Relaxed structures: Sc2HfRu3

In Sc2HfRu3, one Ru atom in 18 (next to 1 Hf and 7 Sc) was replaced by Ni, Cu or Pd. All runs used one cell of 36 atoms, in which the atoms and the lattice relaxed.

Sc2HfRu3 (P-3m1), relaxed in r2SCAN+rVV10:
{"group": "P-3m1", "cell": {"a": 4.517, "c": 11.048}, "sites": [["Hf", "2d", "1/3", "2/3", 0.6678], ["Ru", "2c", 0, 0, 0.2523], ["Ru", "2d", "1/3", "2/3", 0.4169], ["Ru", "2d", "1/3", "2/3", 0.9143], ["Sc", "1a", 0, 0, 0], ["Sc", "1b", 0, 0, 0.5], ["Sc", "2d", "1/3", "2/3", 0.1639]]}

Ni substituting for Ru (next to 1 Hf and 7 Sc) in Sc2HfRu3 (P-3m1), 1 in 18, relaxed in r2SCAN:
{"group": "P31m", "cell": {"a": 7.846, "c": 11.067}, "sites": [["Hf", "1a", 0, 0, 0.3341], ["Hf", "2b", "1/3", "2/3", 0.3319], ["Hf", "3c", 0, 0.3331, 0.6679], ["Ni", "1a", 0, 0, 0.0865], ["Ru", "1a", 0, 0, 0.5832], ["Ru", "2b", "1/3", "2/3", 0.0856], ["Ru", "2b", "1/3", "2/3", 0.5831], ["Ru", "3c", 0, 0.3315, 0.9155], ["Ru", "3c", 0, 0.3332, 0.4162], ["Ru", "3c", 0, 0.6668, 0.7483], ["Ru", "3c", 0, 0.6687, 0.2509], ["Sc", "1a", 0, 0, 0.8358], ["Sc", "2b", "1/3", "2/3", 0.836], ["Sc", "3c", 0, 0.3342, 0.1642], ["Sc", "3c", 0, 0.6643, 0.9994], ["Sc", "3c", 0, 0.6665, 0.5001]]}

Ni substituting for Ru (next to 1 Hf and 7 Sc) in Sc2HfRu3 (P-3m1), 1 in 18, relaxed in PBEsol:
{"group": "P31m", "cell": {"a": 7.787, "c": 10.982}, "sites": [["Hf", "1a", 0, 0, 0.3337], ["Hf", "2b", "1/3", "2/3", 0.3318], ["Hf", "3c", 0, 0.3331, 0.668], ["Ni", "1a", 0, 0, 0.0863], ["Ru", "1a", 0, 0, 0.5833], ["Ru", "2b", "1/3", "2/3", 0.0853], ["Ru", "2b", "1/3", "2/3", 0.5831], ["Ru", "3c", 0, 0.3318, 0.9157], ["Ru", "3c", 0, 0.3331, 0.4161], ["Ru", "3c", 0, 0.6669, 0.7486], ["Ru", "3c", 0, 0.6685, 0.2507], ["Sc", "1a", 0, 0, 0.8363], ["Sc", "2b", "1/3", "2/3", 0.8362], ["Sc", "3c", 0, 0.334, 0.1638], ["Sc", "3c", 0, 0.6645, 0.9995], ["Sc", "3c", 0, 0.6665, 0.5001]]}

Ni substituting for Ru (next to 1 Hf and 7 Sc) in Sc2HfRu3 (P-3m1), 1 in 18, relaxed in r2SCAN+rVV10:
{"group": "P31m", "cell": {"a": 7.821, "c": 11.031}, "sites": [["Hf", "1a", 0, 0, 0.334], ["Hf", "2b", "1/3", "2/3", 0.3319], ["Hf", "3c", 0, 0.3331, 0.6679], ["Ni", "1a", 0, 0, 0.0864], ["Ru", "1a", 0, 0, 0.5832], ["Ru", "2b", "1/3", "2/3", 0.0855], ["Ru", "2b", "1/3", "2/3", 0.5831], ["Ru", "3c", 0, 0.3315, 0.9156], ["Ru", "3c", 0, 0.3332, 0.4162], ["Ru", "3c", 0, 0.6668, 0.7484], ["Ru", "3c", 0, 0.6687, 0.2508], ["Sc", "1a", 0, 0, 0.8359], ["Sc", "2b", "1/3", "2/3", 0.836], ["Sc", "3c", 0, 0.334, 0.1641], ["Sc", "3c", 0, 0.6645, 0.9994], ["Sc", "3c", 0, 0.6665, 0.5001]]}

Cu substituting for Ru (next to 1 Hf and 7 Sc) in Sc2HfRu3 (P-3m1), 1 in 18, relaxed in r2SCAN:
{"group": "P31m", "cell": {"a": 7.855, "c": 11.085}, "sites": [["Cu", "1a", 0, 0, 0.0855], ["Hf", "1a", 0, 0, 0.3369], ["Hf", "2b", "1/3", "2/3", 0.3326], ["Hf", "3c", 0, 0.3335, 0.6677], ["Ru", "1a", 0, 0, 0.5834], ["Ru", "2b", "1/3", "2/3", 0.0856], ["Ru", "2b", "1/3", "2/3", 0.5831], ["Ru", "3c", 0, 0.331, 0.9154], ["Ru", "3c", 0, 0.3331, 0.4164], ["Ru", "3c", 0, 0.6669, 0.7481], ["Ru", "3c", 0, 0.6689, 0.2511], ["Sc", "1a", 0, 0, 0.8331], ["Sc", "2b", "1/3", "2/3", 0.8355], ["Sc", "3c", 0, 0.3373, 0.1653], ["Sc", "3c", 0, 0.6608, 0.9983], ["Sc", "3c", 0, 0.6661, 0.5004]]}

Cu substituting for Ru (next to 1 Hf and 7 Sc) in Sc2HfRu3 (P-3m1), 1 in 18, relaxed in PBEsol:
{"group": "P31m", "cell": {"a": 7.796, "c": 10.997}, "sites": [["Cu", "1a", 0, 0, 0.0851], ["Hf", "1a", 0, 0, 0.3364], ["Hf", "2b", "1/3", "2/3", 0.3324], ["Hf", "3c", 0, 0.3336, 0.6678], ["Ru", "1a", 0, 0, 0.5836], ["Ru", "2b", "1/3", "2/3", 0.0854], ["Ru", "2b", "1/3", "2/3", 0.5832], ["Ru", "3c", 0, 0.3313, 0.9156], ["Ru", "3c", 0, 0.3331, 0.4163], ["Ru", "3c", 0, 0.667, 0.7484], ["Ru", "3c", 0, 0.6688, 0.2509], ["Sc", "1a", 0, 0, 0.8336], ["Sc", "2b", "1/3", "2/3", 0.8357], ["Sc", "3c", 0, 0.337, 0.1649], ["Sc", "3c", 0, 0.6611, 0.9984], ["Sc", "3c", 0, 0.6661, 0.5004]]}

Cu substituting for Ru (next to 1 Hf and 7 Sc) in Sc2HfRu3 (P-3m1), 1 in 18, relaxed in r2SCAN+rVV10:
{"group": "P31m", "cell": {"a": 7.829, "c": 11.048}, "sites": [["Cu", "1a", 0, 0, 0.0854], ["Hf", "1a", 0, 0, 0.3367], ["Hf", "2b", "1/3", "2/3", 0.3325], ["Hf", "3c", 0, 0.3335, 0.6677], ["Ru", "1a", 0, 0, 0.5834], ["Ru", "2b", "1/3", "2/3", 0.0856], ["Ru", "2b", "1/3", "2/3", 0.5831], ["Ru", "3c", 0, 0.331, 0.9155], ["Ru", "3c", 0, 0.3332, 0.4164], ["Ru", "3c", 0, 0.6669, 0.7482], ["Ru", "3c", 0, 0.669, 0.251], ["Sc", "1a", 0, 0, 0.8333], ["Sc", "2b", "1/3", "2/3", 0.8355], ["Sc", "3c", 0, 0.337, 0.1651], ["Sc", "3c", 0, 0.661, 0.9983], ["Sc", "3c", 0, 0.6661, 0.5003]]}

Pd substituting for Ru (next to 1 Hf and 7 Sc) in Sc2HfRu3 (P-3m1), 1 in 18, relaxed in r2SCAN:
{"group": "P31m", "cell": {"a": 7.859, "c": 11.099}, "sites": [["Hf", "1a", 0, 0, 0.3377], ["Hf", "2b", "1/3", "2/3", 0.3328], ["Hf", "3c", 0, 0.3336, 0.6677], ["Pd", "1a", 0, 0, 0.0845], ["Ru", "1a", 0, 0, 0.5832], ["Ru", "2b", "1/3", "2/3", 0.0857], ["Ru", "2b", "1/3", "2/3", 0.5831], ["Ru", "3c", 0, 0.3318, 0.9147], ["Ru", "3c", 0, 0.3331, 0.4168], ["Ru", "3c", 0, 0.6669, 0.7478], ["Ru", "3c", 0, 0.6681, 0.2519], ["Sc", "1a", 0, 0, 0.8322], ["Sc", "2b", "1/3", "2/3", 0.8353], ["Sc", "3c", 0, 0.3379, 0.1656], ["Sc", "3c", 0, 0.6607, 0.998], ["Sc", "3c", 0, 0.666, 0.5005]]}

Pd substituting for Ru (next to 1 Hf and 7 Sc) in Sc2HfRu3 (P-3m1), 1 in 18, relaxed in PBEsol:
{"group": "P31m", "cell": {"a": 7.8, "c": 11.012}, "sites": [["Hf", "1a", 0, 0, 0.3373], ["Hf", "2b", "1/3", "2/3", 0.3327], ["Hf", "3c", 0, 0.3336, 0.6678], ["Pd", "1a", 0, 0, 0.0842], ["Ru", "1a", 0, 0, 0.5834], ["Ru", "2b", "1/3", "2/3", 0.0855], ["Ru", "2b", "1/3", "2/3", 0.5832], ["Ru", "3c", 0, 0.3318, 0.915], ["Ru", "3c", 0, 0.3332, 0.4167], ["Ru", "3c", 0, 0.6669, 0.7481], ["Ru", "3c", 0, 0.6682, 0.2516], ["Sc", "1a", 0, 0, 0.8326], ["Sc", "2b", "1/3", "2/3", 0.8356], ["Sc", "3c", 0, 0.3377, 0.1652], ["Sc", "3c", 0, 0.661, 0.9981], ["Sc", "3c", 0, 0.666, 0.5005]]}

Pd substituting for Ru (next to 1 Hf and 7 Sc) in Sc2HfRu3 (P-3m1), 1 in 18, relaxed in r2SCAN+rVV10:
{"group": "P31m", "cell": {"a": 7.834, "c": 11.062}, "sites": [["Hf", "1a", 0, 0, 0.3375], ["Hf", "2b", "1/3", "2/3", 0.3328], ["Hf", "3c", 0, 0.3336, 0.6677], ["Pd", "1a", 0, 0, 0.0844], ["Ru", "1a", 0, 0, 0.5833], ["Ru", "2b", "1/3", "2/3", 0.0857], ["Ru", "2b", "1/3", "2/3", 0.5831], ["Ru", "3c", 0, 0.3317, 0.9148], ["Ru", "3c", 0, 0.3332, 0.4167], ["Ru", "3c", 0, 0.6668, 0.7479], ["Ru", "3c", 0, 0.6682, 0.2518], ["Sc", "1a", 0, 0, 0.8323], ["Sc", "2b", "1/3", "2/3", 0.8353], ["Sc", "3c", 0, 0.3377, 0.1655], ["Sc", "3c", 0, 0.6609, 0.9981], ["Sc", "3c", 0, 0.666, 0.5004]]}
